Relaxed structures: Pb3Sn2HgTe6

In Pb3Sn2HgTe6, one Te atom in 12 (next to 5 Pb and 1 Sn) was replaced by P, As or Sb. All runs used one cell of 24 atoms, in which the atoms and the lattice relaxed.

Pb3Sn2HgTe6 (Pm), relaxed in r2SCAN:
{"group": "Pm", "cell": {"a": 7.888, "b": 4.514, "c": 11.247, "beta": 91.65}, "sites": [["Hg", "1b", 0.8614, 0.5, 0.8086], ["Pb", "1a", 0.0038, 0, 0.4962], ["Pb", "1b", 0.1628, 0.5, 0.1545], ["Pb", "1b", 0.507, 0.5, 0.496], ["Sn", "1a", 0.343, 0, 0.835], ["Sn", "1a", 0.67, 0, 0.1553], ["Te", "1a", 0.3239, 0, 0.3409], ["Te", "1a", 0.6627, 0, 0.6931], ["Te", "1a", 0.9717, 0, 0.9954], ["Te", "1b", 0.1768, 0.5, 0.6781], ["Te", "1b", 0.4924, 0.5, 0.0099], ["Te", "1b", 0.8246, 0.5, 0.3368]]}

P substituting for Te (next to 5 Pb and 1 Sn) in Pb3Sn2HgTe6 (Pm), 1 in 12, relaxed in r2SCAN (doubtful: the cells may differ in a second way, such as a distortion that only some of them made, so their differences needn't come from the stated change):
24
Lattice="0 -8.921 0 7.9422 4.4605 -0.1428 -0.2034 4.4605 11.0047" pbc="T T T"
Te 3.964 -6.678 -0.063
Te 3.964 -2.243 -0.063
Te 7.896 0 0.051
Te 7.908 4.461 0.118
Sn 5.407 0 1.624
Hg 1.485 -6.57 1.674
Sn 5.356 -4.461 1.729
Hg 1.485 -2.351 1.674
Te 2.339 0 3.461
Te 2.434 -4.461 3.592
Te 6.375 -2.194 3.589
Te 6.375 2.194 3.589
Pb -0.053 0 5.413
Pb -0.006 -4.461 5.472
Pb 3.914 -2.034 5.493
Pb 3.914 2.034 5.493
P 5.004 0 7.346
Te 4.982 4.461 7.336
Te 1.152 -2.203 7.434
Te 1.152 2.203 7.434
Sn 2.885 0 8.915
Pb 6.388 2.032 8.956
Pb 6.388 6.889 8.956
Sn 2.564 4.461 9.11

P substituting for Te (next to 5 Pb and 1 Sn) in Pb3Sn2HgTe6 (Pm), 1 in 12, relaxed in PBEsol:
24
Lattice="0 -8.8505 0 7.6996 4.4252 -0.0397 -0.0584 4.4252 10.7767" pbc="T T T"
Te 3.816 -6.625 0.016
Te 0.069 -4.425 0.02
Te 3.816 -2.225 0.016
Te 0.06 0 0.18
Sn 5.222 0 1.636
Hg 1.273 -6.521 1.774
Sn 5.055 -4.425 1.836
Hg 1.273 -2.33 1.774
Te 2.471 0 3.359
Te 2.47 -4.425 3.547
Te 6.388 -2.195 3.482
Te 6.388 2.195 3.482
Pb 3.884 -2.031 5.416
Pb -0.006 0 5.36
Pb 3.884 2.031 5.416
Pb 7.513 0 5.489
P 5.034 0 7.195
Te 5.028 4.425 7.185
Te 1.286 -2.206 7.255
Te 1.286 2.205 7.255
Sn 2.824 0 8.812
Pb 6.287 2.043 8.891
Pb 6.287 6.807 8.891
Sn 2.503 4.425 9.045

As substituting for Te (next to 5 Pb and 1 Sn) in Pb3Sn2HgTe6 (Pm), 1 in 12, relaxed in r2SCAN (doubtful: the cells may differ in a second way, such as a distortion that only some of them made, so their differences needn't come from the stated change):
24
Lattice="0 -8.9306 0 7.9462 4.4653 -0.1361 -0.1928 4.4653 11.0338" pbc="T T T"
Te 3.961 -6.688 -0.061
Te 3.961 -2.242 -0.061
Te 7.908 0 0.07
Te 7.914 4.465 0.131
Sn 5.404 0 1.644
Hg 1.5 -6.593 1.682
Sn 5.354 -4.465 1.729
Hg 1.5 -2.338 1.682
Te 2.348 0 3.478
Te 2.412 -4.465 3.598
Te 6.38 -2.208 3.595
Te 6.38 2.208 3.595
Pb -0.049 0 5.431
Pb -0.037 -4.465 5.497
Pb 3.905 -2.078 5.476
Pb 3.905 2.078 5.476
As 5.06 0 7.337
Te 4.997 4.465 7.362
Te 1.158 -2.209 7.45
Te 1.158 2.209 7.45
Sn 2.857 0 8.966
Pb 6.436 2.077 9.023
Pb 6.436 6.853 9.023
Sn 2.579 4.465 9.132

As substituting for Te (next to 5 Pb and 1 Sn) in Pb3Sn2HgTe6 (Pm), 1 in 12, relaxed in PBEsol:
24
Lattice="0 -8.8678 0 7.7075 4.4339 -0.0416 -0.0596 4.4339 10.8106" pbc="T T T"
Te 3.823 -6.643 0.016
Te 0.081 -4.434 0.046
Te 3.823 -2.225 0.016
Te 0.066 0 0.167
Sn 5.207 0 1.667
Hg 1.274 -6.555 1.78
Sn 5.071 -4.434 1.819
Hg 1.274 -2.313 1.78
Te 2.476 0 3.371
Te 2.482 -4.434 3.532
Te 6.398 -2.206 3.487
Te 6.398 2.206 3.487
Pb 3.869 -2.078 5.4
Pb -0.01 0 5.383
Pb 3.869 2.078 5.4
Pb 7.543 0 5.477
As 5.045 0 7.213
Te 5.038 4.434 7.205
Te 1.289 -2.212 7.274
Te 1.289 2.212 7.274
Sn 2.743 0 8.894
Pb 6.313 2.081 8.947
Pb 6.313 6.787 8.947
Sn 2.514 4.434 9.065

Sb substituting for Te (next to 5 Pb and 1 Sn) in Pb3Sn2HgTe6 (Pm), 1 in 12, relaxed in r2SCAN (doubtful: the cells may differ in a second way, such as a distortion that only some of them made, so their differences needn't come from the stated change):
24
Lattice="0 -8.9707 0 7.9561 4.4854 -0.1267 -0.1797 4.4854 11.0888" pbc="T T T"
Te 3.964 -6.728 -0.057
Te 3.964 -2.243 -0.057
Te 7.931 0 0.111
Te 7.925 4.485 0.147
Hg 1.52 -6.662 1.682
Sn 5.355 -4.485 1.73
Hg 1.52 -2.309 1.682
Sn 5.399 0 1.689
Te 2.373 0 3.526
Te 2.404 -4.485 3.554
Te 6.403 -2.236 3.606
Te 6.403 2.236 3.606
Pb 3.888 -2.173 5.428
Pb 3.888 2.173 5.428
Pb -0.062 -4.485 5.528
Pb -0.033 0 5.471
Sb 5.101 0 7.355
Te 5.023 4.485 7.41
Te 1.167 -2.229 7.481
Te 1.167 2.229 7.481
Sn 2.734 0 9.113
Pb 6.518 2.17 9.139
Pb 6.518 6.8 9.139
Sn 2.606 4.485 9.179

Sb substituting for Te (next to 5 Pb and 1 Sn) in Pb3Sn2HgTe6 (Pm), 1 in 12, relaxed in PBEsol:
24
Lattice="0 -8.9105 0 7.7305 4.4552 -0.0461 -0.0659 4.4552 10.8691" pbc="T T T"
Te 3.837 -6.683 0.008
Te 3.837 -2.228 0.008
Te 0.071 -4.455 0.11
Te 0.084 0 0.154
Sn 5.171 0 1.732
Hg 1.283 -6.63 1.786
Sn 5.123 -4.455 1.775
Hg 1.283 -2.281 1.786
Te 2.485 0 3.423
Te 2.495 -4.455 3.46
Te 6.414 -2.228 3.5
Te 6.414 2.228 3.5
Pb 3.842 -2.167 5.364
Pb -0.029 0 5.432
Pb 7.641 0 5.431
Pb 3.842 2.167 5.364
Sb 5.057 0 7.244
Te 5.06 4.455 7.243
Te 1.288 -2.224 7.309
Te 1.288 2.224 7.309
Sn 2.617 0 9.038
Pb 6.372 2.172 9.055
Sn 2.529 4.455 9.097
Pb 6.372 6.739 9.055
